Relaxed structures: SnS

The crystal structure of SnS was changed from Pnma to rocksalt or zinc blende. The composition was held, and the atoms and the lattice relaxed within each structure's symmetry.

SnS (F-43m), unstable to distortion according to a learned potential, relaxed in PBEsol (VASP):
{"group": "F-43m", "cell": {"a": 6.42}, "sites": [["S", "4d", 0.25, 0.25, 0.75], ["Sn", "4a", 0, 0, 0]]}

SnS (F-43m), unstable to distortion according to a learned potential, relaxed in PBE (GPAW):
{"group": "F-43m", "cell": {"a": 6.516}, "sites": [["S", "4d", 0.25, 0.25, 0.75], ["Sn", "4a", 0, 0, 0]]}
